Relaxed structures: Ga4AlN5

Biaxial strain was applied to Ga4AlN5 in the (100) plane. Positive strain is tensile. Indices refer to the conventional cell of the ordered crystal (I-4m2). On the cubic axes of the simpler crystal in which Al and Ga aren't told apart, (100) is of the type {110}. The atoms and the rest of the lattice relaxed, so that the only stress is the imposed one.

Ga4AlN5 (I-4m2), -1.5% biaxial strain in the (100) plane, relaxed in PBE (VASP):
{"group": "Imm2", "cell": {"a": 3.15, "b": 3.224, "c": 22.226}, "sites": [["Al", "2b", 0, 0.5, 0.0003], ["Ga", "2b", 0, 0.5, 0.1997], ["Ga", "2b", 0, 0.5, 0.4026], ["Ga", "2b", 0, 0.5, 0.5981], ["Ga", "2b", 0, 0.5, 0.8011], ["N", "2a", 0, 0, 0.0461], ["N", "2a", 0, 0, 0.2496], ["N", "2a", 0, 0, 0.4531], ["N", "2a", 0, 0, 0.6482], ["N", "2a", 0, 0, 0.8511]]}

Ga4AlN5 (I-4m2), -0.75% biaxial strain in the (100) plane, relaxed in PBE (VASP):
{"group": "Imm2", "cell": {"a": 3.174, "b": 3.21, "c": 22.395}, "sites": [["Al", "2a", 0, 0, 0.0001], ["Ga", "2a", 0, 0, 0.1995], ["Ga", "2a", 0, 0, 0.4024], ["Ga", "2a", 0, 0, 0.5979], ["Ga", "2a", 0, 0, 0.8009], ["N", "2b", 0, 0.5, 0.0464], ["N", "2b", 0, 0.5, 0.2498], ["N", "2b", 0, 0.5, 0.4533], ["N", "2b", 0, 0.5, 0.6484], ["N", "2b", 0, 0.5, 0.8512]]}

Ga4AlN5 (I-4m2), +0.75% biaxial strain in the (100) plane, relaxed in PBE (VASP):
{"group": "Imm2", "cell": {"a": 3.186, "b": 3.222, "c": 22.733}, "sites": [["Al", "2a", 0, 0, 0.0001], ["Ga", "2a", 0, 0, 0.1995], ["Ga", "2a", 0, 0, 0.4023], ["Ga", "2a", 0, 0, 0.598], ["Ga", "2a", 0, 0, 0.8009], ["N", "2b", 0, 0.5, 0.0464], ["N", "2b", 0, 0.5, 0.2499], ["N", "2b", 0, 0.5, 0.4533], ["N", "2b", 0, 0.5, 0.6485], ["N", "2b", 0, 0.5, 0.8512]]}

Ga4AlN5 (I-4m2), +1.5% biaxial strain in the (100) plane, relaxed in PBE (VASP):
{"group": "Imm2", "cell": {"a": 3.175, "b": 3.246, "c": 22.903}, "sites": [["Al", "2b", 0, 0.5, 0.0002], ["Ga", "2b", 0, 0.5, 0.1996], ["Ga", "2b", 0, 0.5, 0.4024], ["Ga", "2b", 0, 0.5, 0.5981], ["Ga", "2b", 0, 0.5, 0.801], ["N", "2a", 0, 0, 0.0463], ["N", "2a", 0, 0, 0.2497], ["N", "2a", 0, 0, 0.4531], ["N", "2a", 0, 0, 0.6484], ["N", "2a", 0, 0, 0.8511]]}

Ga4AlN5 (I-4m2), +1.5% biaxial strain in the (100) plane, other dimensions held, relaxed in PBE (VASP):
{"group": "Imm2", "cell": {"a": 3.198, "b": 3.246, "c": 22.903}, "sites": [["Al", "2a", 0, 0, 0.0001], ["Ga", "2a", 0, 0, 0.1995], ["Ga", "2a", 0, 0, 0.4023], ["Ga", "2a", 0, 0, 0.598], ["Ga", "2a", 0, 0, 0.8009], ["N", "2b", 0, 0.5, 0.0464], ["N", "2b", 0, 0.5, 0.2498], ["N", "2b", 0, 0.5, 0.4532], ["N", "2b", 0, 0.5, 0.6485], ["N", "2b", 0, 0.5, 0.8512]]}
